Crystal record: SrMgCu2As2 (P-3m1)

This crystal was modelled from SrCaCu2As2 (P-3m1) by replacing Ca by Mg.

Method
We optimised the atoms and lattice with plane-wave PBEsol in our DFT code, keeping the symmetry. For comparison we relaxed it with the hybrid HSE06 (our DFT code), the machine-learned potential PET-OMat-S and r2SCAN (our DFT code).

Computing times, on virtual CPUs of a shared AMD EPYC server
Method | k-points | One run
PBEsol (our DFT code) | 10×10×5 | 29 s on 1 CPU
TM (VASP) | 10×10×5 | not given
r2SCAN (our DFT code) | 10×10×5 | 30 s on 1 CPU
HSE06 (our DFT code) | 10×10×5 | 49 s on 8 CPUs
PET-OMat-S | n/a | under 1 s on 1 CPU
One run is the wall time to compute the 6-atom cell from scratch, at fixed geometry with those k-points, plus any analysis of its bands, orbitals and charges, which differs between methods.

Structure
The crystal is trigonal (P-3m1). Its primitive cell in extended XYZ format, in Å:
6
Lattice="4.1484 0 0 -2.0742 3.5926 0 0 0 7.4838" pbc="T T T"
Mg 0 0 3.742
Cu 0 2.395 2.398
Cu 2.074 1.198 5.085
As 0 2.395 5.459
As 2.074 1.198 2.025
Sr 0 0 0

Properties
Band gap (eV): PBEsol gives 0.00, HSE06 gives 0.54
Formation energy (eV/atom): PBEsol gives −0.596, HSE06 gives −0.712, PET-OMat-S gives −0.579, r2SCAN gives −0.690
Volume per atom (Å³): PBEsol gives 18.59, HSE06 gives 19.25, PET-OMat-S gives 19.48, r2SCAN gives 19.10
Bulk modulus (GPa): PBEsol gives 71, PET-OMat-S gives 65, r2SCAN gives 71
Harmonic-mean electron mass (m_e): HSE06 gives 0.413
Harmonic-mean hole mass (m_e): HSE06 gives 0.12
Shear modulus (GPa): PBEsol gives 36, PET-OMat-S gives 23, r2SCAN gives 37
Debye temperature from elasticity (K): PBEsol gives 314, PET-OMat-S gives 253, r2SCAN gives 319
Highest TO phonon at Γ (cm⁻¹): PBEsol gives 258, PET-OMat-S gives 244, r2SCAN gives 259

It has no band gap in PBEsol.

Stability
At 0 K, PBEsol finds no imaginary vibration at the zone centre.